Relaxed structures: MoN

Biaxial strain was applied to MoN in the (0001) plane. Positive strain is tensile. The atoms and the rest of the lattice relaxed, so that the only stress is the imposed one.

MoN (P63mc), -1.5% biaxial strain in the (0001) plane, relaxed in r2SCAN (VASP):
{"group": "P6_3mc", "cell": {"a": 5.663, "c": 5.691}, "sites": [["Mo", "2a", 0, 0, 0.4858], ["Mo", "6c", 0.025, 0.5125, 0.9924], ["N", "2b", "1/3", "2/3", 0.7182], ["N", "6c", 0.1667, 0.3333, 0.2486]]}

MoN (P63mc), -1.5% biaxial strain in the (0001) plane, relaxed in PBEsol (Quantum ESPRESSO):
{"group": "P6_3mc", "cell": {"a": 5.598, "c": 5.663}, "sites": [["Mo", "2a", 0, 0, 0.4858], ["Mo", "6c", 0.0171, 0.5086, 0.9923], ["N", "2b", "1/3", "2/3", 0.7245], ["N", "6c", 0.1667, 0.3334, 0.2466]]}

MoN (P63mc), -0.75% biaxial strain in the (0001) plane, relaxed in r2SCAN (VASP):
{"group": "P6_3mc", "cell": {"a": 5.706, "c": 5.665}, "sites": [["Mo", "2a", 0, 0, 0.4859], ["Mo", "6c", 0.0268, 0.5134, 0.9924], ["N", "2b", "1/3", "2/3", 0.7175], ["N", "6c", 0.1665, 0.3331, 0.2488]]}

MoN (P63mc), -0.75% biaxial strain in the (0001) plane, relaxed in PBEsol (Quantum ESPRESSO):
{"group": "P6_3mc", "cell": {"a": 5.64, "c": 5.636}, "sites": [["Mo", "2a", 0, 0, 0.4857], ["Mo", "6c", 0.0193, 0.5097, 0.9925], ["N", "2b", "1/3", "2/3", 0.7231], ["N", "6c", 0.1666, 0.3332, 0.2469]]}

MoN (P63mc), +0.75% biaxial strain in the (0001) plane, relaxed in r2SCAN (VASP):
{"group": "P6_3mc", "cell": {"a": 5.792, "c": 5.614}, "sites": [["Mo", "2a", 0, 0, 0.4861], ["Mo", "6c", 0.0302, 0.5151, 0.9924], ["N", "2b", "1/3", "2/3", 0.7165], ["N", "6c", 0.1663, 0.3325, 0.2491]]}

MoN (P63mc), +0.75% biaxial strain in the (0001) plane, relaxed in PBEsol (Quantum ESPRESSO):
{"group": "P6_3mc", "cell": {"a": 5.726, "c": 5.586}, "sites": [["Mo", "2a", 0, 0, 0.4857], ["Mo", "6c", 0.0235, 0.5117, 0.9924], ["N", "2b", "1/3", "2/3", 0.7208], ["N", "6c", 0.1664, 0.3328, 0.2477]]}

MoN (P63mc), +1.5% biaxial strain in the (0001) plane, relaxed in r2SCAN (VASP):
{"group": "P6_3mc", "cell": {"a": 5.835, "c": 5.589}, "sites": [["Mo", "2a", 0, 0, 0.4862], ["Mo", "6c", 0.032, 0.516, 0.9924], ["N", "2b", "1/3", "2/3", 0.7161], ["N", "6c", 0.1661, 0.3322, 0.2492]]}

MoN (P63mc), +1.5% biaxial strain in the (0001) plane, relaxed in PBEsol (Quantum ESPRESSO):
{"group": "P6_3mc", "cell": {"a": 5.768, "c": 5.561}, "sites": [["Mo", "2a", 0, 0, 0.4857], ["Mo", "6c", 0.0254, 0.5127, 0.9924], ["N", "2b", "1/3", "2/3", 0.72], ["N", "6c", 0.1663, 0.3325, 0.248]]}

MoN (P63mc), +1.5% biaxial strain in the (0001) plane, other dimensions held, relaxed in r2SCAN (VASP):
{"group": "P6_3mc", "cell": {"a": 5.835, "c": 5.64}, "sites": [["Mo", "2a", 0, 0, 0.485], ["Mo", "6c", 0.0318, 0.5159, 0.9928], ["N", "2b", "1/3", "2/3", 0.7172], ["N", "6c", 0.1662, 0.3323, 0.2488]]}

MoN (P63mc), +1.5% biaxial strain in the (0001) plane, other dimensions held, relaxed in PBEsol (Quantum ESPRESSO):
{"group": "P6_3mc", "cell": {"a": 5.768, "c": 5.611}, "sites": [["Mo", "2a", 0, 0, 0.4846], ["Mo", "6c", 0.025, 0.5125, 0.9928], ["N", "2b", "1/3", "2/3", 0.7211], ["N", "6c", 0.1663, 0.3326, 0.2476]]}
